Relaxed structures: YAl2GaN4

In YAl2GaN4, every Y atom was replaced by Sc, La or Lu. Each began in the structure of YAl2GaN4, and the atoms and the lattice relaxed within its symmetry.

YAl2GaN4 (Pmm2), relaxed in r2SCAN:
{"group": "Pmm2", "cell": {"a": 3.266, "b": 6.659, "c": 4.529}, "sites": [["Al", "2h", 0.5, 0.2337, 0.4995], ["Ga", "1a", 0, 0, 0.0082], ["N", "1c", 0.5, 0, 0.756], ["N", "1d", 0.5, 0.5, 0.6739], ["N", "2g", 0, 0.224, 0.2801], ["Y", "1b", 0, 0.5, 0.0028]]}

LaAl2GaN4 (Pmm2), relaxed in PBEsol:
{"group": "Pmm2", "cell": {"a": 3.312, "b": 6.886, "c": 4.484}, "sites": [["Al", "2h", 0.5, 0.2274, 0.5007], ["Ga", "1a", 0, 0, 0.0114], ["La", "1b", 0, 0.5, 0.0138], ["N", "1c", 0.5, 0, 0.7634], ["N", "1d", 0.5, 0.5, 0.6318], ["N", "2g", 0, 0.2135, 0.2891]]}

LuAl2GaN4 (Pmm2), relaxed in PBEsol:
{"group": "Pmm2", "cell": {"a": 3.239, "b": 6.546, "c": 4.537}, "sites": [["Al", "2h", 0.5, 0.2376, 0.4996], ["Ga", "1a", 0, 0, 0.0049], ["Lu", "1b", 0, 0.5, 0.0002], ["N", "1c", 0.5, 0, 0.7528], ["N", "1d", 0.5, 0.5, 0.693], ["N", "2g", 0, 0.2302, 0.2749]]}

ScAl2GaN4 (Pmm2), held on the lattice of YAl2GaN4, relaxed in r2SCAN:
{"group": "Pmm2", "cell": {"a": 3.266, "b": 6.66, "c": 4.528}, "sites": [["Al", "2h", 0.5, 0.2418, 0.5], ["Ga", "1a", 0, 0, 0.005], ["N", "1c", 0.5, 0, 0.7469], ["N", "1d", 0.5, 0.5, 0.7114], ["N", "2g", 0, 0.2378, 0.2685], ["Sc", "1b", 0, 0.5, 0.9995]]}

ScAl2GaN4 (Pmm2), held on the lattice of YAl2GaN4, relaxed in PBEsol:
{"group": "Pmm2", "cell": {"a": 3.266, "b": 6.66, "c": 4.514}, "sites": [["Al", "2h", 0.5, 0.2421, 0.5002], ["Ga", "1a", 0, 0, 0.0045], ["N", "1c", 0.5, 0, 0.7469], ["N", "1d", 0.5, 0.5, 0.7137], ["N", "2g", 0, 0.2386, 0.2672], ["Sc", "1b", 0, 0.5, 0.9999]]}
